Trigonal Bi4Te2Se from first principles

The starting structure is that of Bi4Te3 (R-3m), with 1/3 of the Te replaced by Se in one ordered arrangement.

How was it computed?
VASP relaxed the cell in PBEsol, with PBE PAW potentials (Se, Te, Bi_d), a 450 eV cutoff, Gaussian smearing of 0.02 eV. That geometry also served for the hybrid HSE06 (VASP). A copy was also relaxed with the machine-learned potential SevenNet-0.

Computing times, on virtual CPUs of a shared server
Method | k-points | One run
PBEsol (VASP) | 6×6×6 | 2.9 min on 1 CPU
HSE06 (VASP) | 3×3×3 | 5.2 min on 1 CPU
SevenNet-0 | n/a | under 1 s on 1 CPU
One run is the wall time to compute the 7-atom cell from scratch, at fixed geometry with those k-points, plus any analysis of its bands, orbitals and charges, which differs between methods.

Spin-orbit coupling is left out of the properties listed below, though the crystal holds Bi and Te.

Where are the atoms?
{"space_group": "R-3m (No. 166, hexagonal axes)", "abc_angstrom": [4.379, 4.379, 40.84], "angles": [90, 90, 120], "sites": [["Se", "3a", 0, 0, 0], ["Te", "6c", 0, 0, 0.419], ["Bi", "6c", 0, 0, 0.2901], ["Bi", "6c", 0, 0, 0.1461]]}

What does the calculation predict?
Property | PBEsol | HSE06 | SevenNet-0
Band gap (eV) | n/a | 0.17 | n/a
Formation energy (eV/atom) | −0.208 | n/a | −0.234
Volume per atom (Å³) | 32.29 | n/a | 34.67
Bulk modulus (GPa) | 41 | n/a | 25
Shear modulus (GPa) | 23 | n/a | 8
Debye temperature from elasticity (K) | 170 | n/a | 101
Highest TO phonon at Γ (cm⁻¹) | 139 | n/a | 132

What is known of its stability?
At 0 K, PBEsol finds no imaginary vibration at the zone centre.